Computed properties of Au4In3Sb (Pmm2)

The starting structure is a calculated one, made by putting other elements into a structure from the Materials Project or the Crystallography Open Database and relaxing it with the learned potential PET-OMat.

How was it computed?
Our DFT code relaxed the cell in r2SCAN, with our DFT code's soft PAW datasets, plane waves to 500 eV, Gaussian smearing of 0.1 eV. A copy was also relaxed with PBEsol (our DFT code) and the machine-learned potential PET-OMat-S.

Computing times, on virtual CPUs of a shared AMD EPYC server
Method | k-points | One run
r2SCAN (our DFT code) | 10×9×4 | 2.5 min on 1 CPU
r2SCAN (GPAW) | 10×9×4 | not given
PBEsol (our DFT code) | 10×9×4 | 1.8 min on 1 CPU
MS0 (VASP) | 10×9×4 | not given
r2SCAN+D3(BJ)-ATM (our DFT code) | 10×9×4 | 1.7 min on 1 CPU
HSE06 (our DFT code) | 8×7×3 | 83 s on 6 CPUs
PET-OMat-S | n/a | under 1 s on 1 CPU
One run is the wall time to compute the 8-atom cell from scratch, at fixed geometry with those k-points, plus any analysis of its bands, orbitals and charges, which differs between methods.

The density of states is a broadened average over interpolated bands, and can be 20% or more from the value at the Fermi level itself.

What does the calculation predict?
Formation energy (eV/atom): r2SCAN gives −0.190, PBEsol gives −0.180, PET-OMat-S gives −0.182
Volume per atom (Å³): r2SCAN gives 21.54, PBEsol gives 20.93, PET-OMat-S gives 22.19
Density of states within 0.4 eV of E_F (states/eV per atom): r2SCAN gives 0.33, PBEsol gives 0.34

It has no band gap in r2SCAN. It has none in HSE06 either. BLYP in the program VASP disagrees on the volume per atom, giving 24.99 Å³.

What is known of its stability?
At 0 K, PBEsol finds a vibration that is very soft or unstable.

Where are the atoms?
{"space_group": "Pmm2 (No. 25)", "abc_angstrom": [3.908, 4.136, 10.659], "angles": [90, 90, 90], "sites": [["In", "1a", 0, 0, 0.731], ["In", "1b", 0, 0.5, 0.4495], ["In", "1c", 0.5, 0, 0.2383], ["Sb", "1d", 0.5, 0.5, 0.9487], ["Au", "1a", 0, 0, 0.9936], ["Au", "1b", 0, 0.5, 0.1882], ["Au", "1c", 0.5, 0, 0.5007], ["Au", "1d", 0.5, 0.5, 0.6868]]}